Tetragonal Pb3Be3S2Se4 from first principles

This crystal was built from Pb3Cd3S2Se4 (P4mm; itself made from PbSe by substitution) by replacing Cd by Hg, then replacing Hg by Be.

r2SCAN: meta-GGA DFT (VASP), gave the structure
PBE: plane-wave DFT (GPAW), relaxed for itself

Computing times, on virtual CPUs of a shared server
Method | k-points | One run
r2SCAN (VASP) | 8×8×2 | not given
r2SCAN (GPAW) | 8×8×2 | 2.9 min on 8 CPUs
PBE (GPAW) | 8×8×2 | 2.5 min on 4 CPUs
One run is the wall time to compute the 12-atom cell from scratch, at fixed geometry with those k-points, plus any analysis of its bands, orbitals and charges, which differs between methods.

An atom moved by 0.9 Å as the cell relaxed, so its bonds may not be those that it was built with. A machine-learned potential finds that this structure, once disturbed, distorts and gains at least 297 meV per atom. The density of states is a broadened average over interpolated bands, and can be 20% or more from the value at the Fermi level itself. Spin-orbit coupling is left out of the properties listed below, though the crystal holds Pb. The formation energy's elemental references include the S8 molecule.

Method | Band gap (eV) | Formation energy (eV/atom) | Volume per atom (Å³) | Density of states within 0.4 eV of E_F (states/eV per atom)
r2SCAN | 0.04 | −0.372 | 23.49 | n/a
PBE | 0.00 | −0.263 | 23.65 | 0.12

At 0 K, the machine-learned potential PET-OMat-S finds it unstable, with imaginary vibration at the zone centre (down to 384i cm⁻¹).

The crystal is tetragonal (P4mm). Its primitive cell in JSON:
{"lattice_angstrom": [[0.0, -2.8668, 2.8668], [0.0, 2.8668, 2.8668], [-17.1517, 0.0, 0.0]], "species": ["S", "S", "Se", "Se", "Se", "Se", "Be", "Be", "Be", "Pb", "Pb", "Pb"], "fractional": [[0.0, 0.0, 0.2058], [0.0, 0.0, 0.8386], [0.5, 0.5, 0.3351], [0.0, 0.0, 0.4574], [0.5, 0.5, 0.7207], [0.5, 0.5, 0.9736], [0.0, 0.0, 0.9504], [0.0, 0.0, 0.3258], [0.5, 0.5, 0.8476], [0.5, 0.5, 0.1727], [0.5, 0.5, 0.4964], [0.0, 0.0, 0.6758]]}